Al4BSb5 (R3m)

This crystal was modelled from Al4BAs5 (R3m; itself made from AlAs by substitution) by replacing As by Sb.

Our DFT code relaxed the cell in r2SCAN, with our DFT code's soft PAW datasets, plane waves to 500 eV, Gaussian smearing of 0.1 eV. A copy was also relaxed with PBEsol (our DFT code) and the machine-learned potential SevenNet-0.

Computing times, on virtual CPUs of a shared AMD EPYC server
Method | k-points | One run
r2SCAN (our DFT code) | 9×9×9 | 2.1 min on 2 CPUs
r2SCAN (VASP) | 9×9×9 | not given
PBEsol (our DFT code) | 9×9×9 | 2.7 min on 1 CPU
LAK (VASP) | 9×9×9 | not given
TM (VASP) | 9×9×9 | not given
HSE06 (our DFT code) | 9×9×9 | 84 s on 16 CPUs
SevenNet-0 | n/a | under 1 s on 1 CPU
One run is the wall time to compute the 10-atom cell from scratch, at fixed geometry with those k-points, plus any analysis of its bands, orbitals and charges, which differs between methods.

The density of states is a broadened average over interpolated bands, and can be 20% or more from the value at the Fermi level itself.

Trigonal, R3m (No. 160, hexagonal axes), with a = 4.246 Å, c = 52.438 Å
B 3a (0, 0, 0.6012)
Al 3a (0, 0, 0.9965), 3a (0, 0, 0.2036), 3a (0, 0, 0.8012), 3a (0, 0, 0.3989)
Sb 3a (0, 0, 0.6449), 3a (0, 0, 0.2547), 3a (0, 0, 0.8521), 3a (0, 0, 0.4497), 3a (0, 0, 0.0473)

At 0 K, PBEsol finds no imaginary vibration at the zone centre.

Property | r2SCAN | PBEsol | SevenNet-0
Formation energy (eV/atom) | −0.033 | 0.093 | 0.035
Volume per atom (Å³) | 27.29 | 26.94 | 27.57
Bulk modulus (GPa) | n/a | n/a | 51
Density of states at E_F (states/eV per atom) | 0.03 | 0.03 | n/a
Highest phonon at Γ (cm⁻¹) | n/a | 543 | 469

It has no band gap in r2SCAN, and the states at the Fermi level are mainly Sb p.